Trigonal SrMgBiI from first principles

The starting structure is a calculated one from the Alexandria database (agm005217135).

How was it computed?
Structure relaxed by HSE06+D3 in the program VASP. Relaxed separately: r2SCAN+D3(BJ) (our DFT code) and the machine-learned potential SevenNet-0+D3(BJ).

Computing times, on virtual CPUs of a shared AMD EPYC server
Method | k-points | One run
HSE06+D3 (VASP) | 3×3×3 | not given
r2SCAN+D3(BJ) (our DFT code) | 6×6×6 | 67 s on 1 CPU
SCAN (VASP) | 6×6×6 | not given
HLE17 (VASP) | 6×6×6 | not given
HISS (our DFT code) | 3×3×3 | 34 s on 2 CPUs
SevenNet-0+D3(BJ) | n/a | under 1 s on 1 CPU
One run is the wall time to compute the 8-atom cell from scratch, at fixed geometry with those k-points, plus any analysis of its bands, orbitals and charges, which differs between methods. Semilocal runs correct the energies, forces and stresses of HSE06+D3 (VASP) for a coarse k-mesh, and a single run's time leaves them out.

Spin-orbit coupling is left out of the properties listed below, though the crystal holds Bi and I. The formation energy's elemental references include the I2 molecule. HSE06+D3 (VASP): In tests on layered crystals, this functional mostly had a layer's own lattice within 1%, but put the layers 2 to 3% too far apart. The HSE06+D3 k-mesh is coarse, which can put its gap about 0.05 eV off.

What does the calculation predict?
Band gap (eV): HSE06+D3 gives 1.88, r2SCAN+D3(BJ) gives 1.70
Formation energy (eV/atom): r2SCAN+D3(BJ) gives −1.297, SevenNet-0+D3(BJ) gives −1.099
Volume per atom (Å³): HSE06+D3 gives 37.30, r2SCAN+D3(BJ) gives 36.81, SevenNet-0+D3(BJ) gives 36.19
Bulk modulus (GPa): SevenNet-0+D3(BJ) gives 17
Harmonic-mean electron mass (m_e): r2SCAN+D3(BJ) gives 0.355
Harmonic-mean hole mass (m_e): r2SCAN+D3(BJ) gives 0.35

In HSE06+D3 the valence edge is mainly Bi p. rVV10 in our DFT code disagrees on the harmonic-mean electron mass, giving 0.140 m_e. Local-orbital LDA in the program SIESTA disagrees on the harmonic-mean electron mass, giving 0.162 m_e.

What is known of its stability?
At 0 K, rVV10 in our DFT code finds no imaginary vibration at the zone centre.

Where are the atoms?
The crystal is trigonal, R-3m (No. 166, hexagonal axes), with a = 4.782 Å, c = 45.193 Å. Its sites are Mg 6c (0, 0, 0.3114); Sr 6c (0, 0, 0.0882); I 6c (0, 0, 0.2060); Bi 6c (0, 0, 0.3764).